Ba3EuSi8 (Cmmm)

This crystal was built from Ba3SrSi8 (Cmmm; itself made from BaSi2 by substitution) by replacing Sr by Eu.

Method
We optimised the atoms and lattice with plane-wave PBEsol in VASP, keeping the symmetry. For comparison we relaxed it with the machine-learned potential SevenNet-l3i5.

Computing times, on virtual CPUs of a shared server
Method | k-points | One run
PBEsol (VASP) | 5×5×4 | 6.1 min on 16 CPUs
SevenNet-l3i5 | n/a | under 1 s on 1 CPU
One run is the wall time to compute the 12-atom cell from scratch, at fixed geometry with those k-points, plus any analysis of its bands, orbitals and charges, which differs between methods.

The density of states is a broadened average over interpolated bands, and can be 20% or more from the value at the Fermi level itself. PBEsol: Without U the 4f levels lie too near the Fermi level. The spins were started parallel, and another order may lie lower.

Structure
The crystal is orthorhombic (Cmmm). Its primitive cell in extended XYZ format, in Å:
12
Lattice="-6.3612 -0.0449 0 0.988 -6.2841 0 0 0 7.0093" pbc="T T T"
Si -3.181 -0.022 1.166
Si -4.458 -1.661 2.303
Si 0.494 -3.142 1.166
Si -0.916 -4.668 2.303
Si -0.916 -4.668 4.706
Si -3.181 -0.022 5.843
Si -4.458 -1.661 4.706
Si 0.494 -3.142 5.843
Eu -2.687 -3.165 0
Ba 0 0 0
Ba -4.051 -4.771 3.505
Ba -1.323 -1.558 3.505

Stability
At 0 K, SevenNet-l3i5 finds it unstable, with imaginary vibration at the zone centre (down to 55i cm⁻¹).

Properties
Property | PBEsol | SevenNet-l3i5
Formation energy (eV/atom) | −0.412 | −0.353
Spin moment per atom (μB) | 0.57 | n/a
Volume per atom (Å³) | 23.38 | 24.54
Density of states within 0.4 eV of E_F (states/eV per atom) | 0.70 | n/a

It has no band gap in PBEsol.